Relaxed structures: Sr2MgWO6

Biaxial strain was applied to Sr2MgWO6 in the (001) plane. Positive strain is tensile. The atoms and the rest of the lattice relaxed, so that the only stress is the imposed one.

Sr2MgWO6 (I4/m), relaxed in PBE (VASP):
{"group": "I4/m", "cell": {"a": 5.627, "c": 8.052}, "sites": [["Mg", "2a", 0, 0, 0], ["O", "4e", 0, 0, 0.2589], ["O", "8h", 0.2025, 0.7212, 0.5], ["Sr", "4d", 0, 0.5, 0.25], ["W", "2b", 0, 0, 0.5]]}

Sr2MgWO6 (I4/m), -1.2% biaxial strain in the (001) plane, relaxed in PBE (VASP):
{"group": "I4/m", "cell": {"a": 5.559, "c": 8.131}, "sites": [["Mg", "2a", 0, 0, 0], ["O", "4e", 0, 0, 0.2602], ["O", "8h", 0.2006, 0.7167, 0.5], ["Sr", "4d", 0, 0.5, 0.25], ["W", "2b", 0, 0, 0.5]]}

Sr2MgWO6 (I4/m), -2.4% biaxial strain in the (001) plane, relaxed in PBE (VASP):
{"group": "I4/m", "cell": {"a": 5.492, "c": 8.22}, "sites": [["Mg", "2a", 0, 0, 0], ["O", "4e", 0, 0, 0.2617], ["O", "8h", 0.1981, 0.7117, 0.5], ["Sr", "4d", 0, 0.5, 0.25], ["W", "2b", 0, 0, 0.5]]}

Sr2MgWO6 (I4/m), -3.6% biaxial strain in the (001) plane, relaxed in PBE (VASP):
{"group": "I4/m", "cell": {"a": 5.424, "c": 8.318}, "sites": [["Mg", "2a", 0, 0, 0], ["O", "4e", 0, 0, 0.2634], ["O", "8h", 0.1949, 0.7064, 0.5], ["Sr", "4d", 0, 0.5, 0.25], ["W", "2b", 0, 0, 0.5]]}

Sr2MgWO6 (I4/m), -3.6% biaxial strain in the (001) plane, other dimensions held, relaxed in PBE (VASP):
{"group": "I4/m", "cell": {"a": 5.424, "c": 8.052}, "sites": [["Mg", "2a", 0, 0, 0], ["O", "4e", 0, 0, 0.2588], ["O", "8h", 0.1988, 0.7098, 0.5], ["Sr", "4d", 0, 0.5, 0.25], ["W", "2b", 0, 0, 0.5]]}
